Crystal record: ScV2F11 (I4/mcm)

The starting structure is that of PrZr2F11 (Ibam), with Zr replaced by V, and Pr replaced by Sc.

Method
VASP relaxed the atoms and the lattice in PBE+U, with PBE PAW potentials (F, Sc_sv, V_pv), a 520 eV cutoff, Gaussian smearing of 0.05 eV, U = 3.25 eV on V d and 4×4×4 k-points along the computed cell's own vectors. r2SCAN was run once at that geometry, with no U, from the same starting spins. The spins are collinear and spin–orbit coupling is left out, so no moment has an orbital part. An atom's moment is the part within a sphere round it, so the atoms' moments needn't add up to the cell's. In a test, such moments on V to Ni lay typically 0.2 to 0.4 μB from measured ordered moments. In a test, a search of spin orders like the one below ended with antiparallel spins for three in four known antiferromagnets, and with parallel ones for seven in eight ferromagnets.

Computing times, on virtual CPUs of a shared server
Method | k-points | Work | Runs | Total CPU time
PBE+U (VASP) | 4×4×4 | 1 cell of 28 atoms, relaxed | 4 | 7 h
r2SCAN (VASP) | 4×4×4 | 1 cell of 28 atoms, fixed geometry | 1 | 2.9 h
A total includes any relaxation, mostly from another method's geometry, and further runs for band edges, spin states, other properties or references, whose cells and meshes can differ.

The atoms moved far, or the cell changed much in shape, as it relaxed. So its bonds may not be those of the starting structure. The PBE+U formation energy is against the pure elements, each relaxed by the same method but with no U on V. It includes the fitted corrections of Wang et al. (2021) that the Materials Project uses: −0.462 eV for each F and −1.700 eV for each V. In a test on known compounds, such values lay typically 0.05 eV per atom from measured enthalpies, and over 0.18 in one case of ten. It doesn't show whether the crystal is stable against other compounds.

Results
Property | Method and value
Net spin moment of the 28-atom cell | PBE+U gives 4.00 μB, r2SCAN gives 3.99 μB
Formation energy | PBE+U gives −3.273 eV/atom
Volume | PBE+U gives 12.81 Å³ per atom

In PBE+U the state given has parallel spins, and a gap at the computed k-points. Its spins started with sizes of 3 μB on V. The crystal was first relaxed from a start with parallel spins, and two other patterns of signs were then tried at that geometry. The first state is the one given. The nearest other had antiparallel spins that don't cancel, with a net moment of 2.00 μB for this cell, and lay within 1 meV per atom of V of it, above or below. So small a difference leaves the true order open. The relaxation kept the symmetry of the atoms and their starting spins. Any distortions of under 0.02 Å were then averaged out. The crystal started in the space group Ibam and ended in I4/mcm.

Structure
The crystal is tetragonal, I4/mcm (No. 140), with a = 8.490 Å, c = 9.955 Å. These and the sites are of the conventional cell, and the computed one has 28 atoms.

Element | Site | Position | Spin moment in PBE+U (μB) | Spin moment in r2SCAN (μB)
F | 32m | 0.2113, 0.0604, 0.1348 | 0.01 | 0.01
F | 8h | 0.1898, 0.3102, 0 | −0.04 | −0.06
F | 4d | 0, 1/2, 0 | −0.02 | −0.03
Sc | 4a | 0, 0, 1/4 | 0.00 | 0.01
V | 8h | 0.3335, 0.1665, 0 | 1.00 | 0.98